Relaxed structures: SnGeO4

One point defect at a time was put into SnGeO4: O vacancy (next to 2 Ge and 1 Sn); Sn-on-Ge antisite; H interstitial. The perfect cell has 24 atoms. Its lattice was held, and the atoms relaxed.

A neutral O vacancy (next to 2 Ge and 1 Sn) in SnGeO4 (Cmmm), 24-atom cell, relaxed in PBE (VASP):
{"group": "Imm2", "cell": {"a": 6.527, "b": 12.346, "c": 6.645}, "sites": [["Ge", "4d", 0, 0.1221, 0.0059], ["Ge", "4d", 0, 0.3668, 0.9873], ["O", "2a", 0, 0, 0.1889], ["O", "2a", 0, 0, 0.8192], ["O", "2b", 0, 0.5, 0.8616], ["O", "4d", 0, 0.2482, 0.1851], ["O", "4d", 0, 0.2487, 0.8175], ["O", "8e", 0.2073, 0.379, 0.5037], ["O", "8e", 0.2074, 0.1265, 0.5122], ["Sn", "2a", 0, 0, 0.5008], ["Sn", "2b", 0, 0.5, 0.3841], ["Sn", "4d", 0, 0.2545, 0.5039]]}

A neutral Sn-on-Ge antisite in SnGeO4 (Cmmm), 24-atom cell, relaxed in PBE (VASP):
{"group": "Immm", "cell": {"a": 6.527, "b": 6.645, "c": 12.346}, "sites": [["Ge", "2c", 0, 0, 0.5], ["Ge", "4i", 0, 0, 0.2544], ["O", "4e", 0.1949, 0.5, 0.5], ["O", "4f", 0.2052, 0.5, 0], ["O", "8l", 0, 0.1825, 0.3768], ["O", "8l", 0, 0.1888, 0.135], ["O", "8m", 0.2086, 0.5, 0.2499], ["Sn", "2a", 0, 0, 0], ["Sn", "4j", 0, 0.5, 0.1263], ["Sn", "4j", 0, 0.5, 0.3729]]}

A neutral H interstitial in SnGeO4 (Cmmm), 24-atom cell, relaxed in PBE (VASP):
25
Lattice="0 6.527 0 6.645 0 0 -3.3225 -3.2635 -6.1732" pbc="T T T"
O -0.094 1.875 -6.161
Ge 3.33 -3.236 -6.134
O 0.02 -1.904 -6.144
O 3.237 -1.328 -6.138
O -3.274 1.382 -6.148
H -1.459 -1.189 -4.611
O -1.368 -0.198 -4.611
O 1.081 0.059 -4.611
Sn 3.112 0.069 -4.611
Sn 0.044 3.206 -4.611
O 2.119 3.217 -4.611
O -2.075 3.4 -4.611
O 3.237 -1.328 -3.084
O 3.371 1.382 -3.075
O -0.094 1.875 -3.062
Ge 3.33 3.291 -3.088
O 0.02 4.623 -3.079
Ge 0.025 -0.005 -2.956
O 2.101 3.223 -1.563
O 4.554 3.321 -1.56
Sn 3.337 0.007 -1.526
O 5.423 -0.04 -1.486
O 1.232 0.058 -1.49
Sn 0.015 3.271 -1.524
Ge 3.347 3.258 -0.093
